Computed properties of Ga5BN6 (R3)

This crystal was built from Ga5AlN6 (R3; itself made from GaN by substitution) by replacing Al by B.

Method
We optimised the atoms and lattice with plane-wave r2SCAN in VASP, keeping the symmetry. We then ran the hybrid HSE06 (VASP) on the result. For comparison we relaxed it with PBEsol (VASP).

Computing times, on virtual CPUs of a shared Intel Xeon server
Method | k-points | One run
r2SCAN (VASP) | 5×5×5 | 6.2 min on 1 CPU
PBEsol (VASP) | 5×5×5 | 2.7 min on 1 CPU
mBJ (VASP) | 5×5×5 | 4.2 min on 1 CPU
HSE06 (VASP) | 3×3×3 | 4.6 min on 6 CPUs
One run is the wall time to compute the 12-atom cell from scratch, at fixed geometry with those k-points, plus any analysis of its bands, orbitals and charges, which differs between methods.

Structure
The crystal is trigonal (R3). Its primitive cell in extended XYZ format, in Å:
12
Lattice="2.6713 -1.5423 -5.024 -2.6713 -1.5423 -5.024 0 3.0845 -5.024" pbc="T T T"
N -0.739 1.357 -5.58
N 0 0 -13.073
N -0.806 -1.318 -5.58
N 0 0 -3.365
N 1.544 -0.039 -5.58
N 0 0 -8.233
B 0 0 -5.036
Ga -0.828 1.542 -7.543
Ga 0 0 -10.122
Ga -0.921 -1.487 -7.543
Ga 0 0 -15.003
Ga 1.749 -0.054 -7.543

Ga has 4 N at 1.88 to 2.00 Å; B has 4 N at 1.64 to 1.67 Å.

Properties
Band gap (eV): r2SCAN gives 2.77, HSE06 gives 3.69, PBEsol gives 2.36
Formation energy (eV/atom): r2SCAN gives −0.657, PBEsol gives −0.628
Volume per atom (Å³): r2SCAN gives 10.35, PBEsol gives 10.27
Harmonic-mean electron mass (m_e): r2SCAN gives 0.230, PBEsol gives 0.228
Harmonic-mean hole mass (m_e): r2SCAN gives 0.59, PBEsol gives 0.56

In r2SCAN the gap is direct; the valence edge is mainly N p; the conduction edge is mainly N s and Ga s. The tight-binding model GFN1-xTB disagrees on the volume per atom, giving 11.42 Å³.

Stability
At 0 K, the machine-learned potential MACE-MPA-0+D3(BJ) finds no imaginary vibration at the zone centre.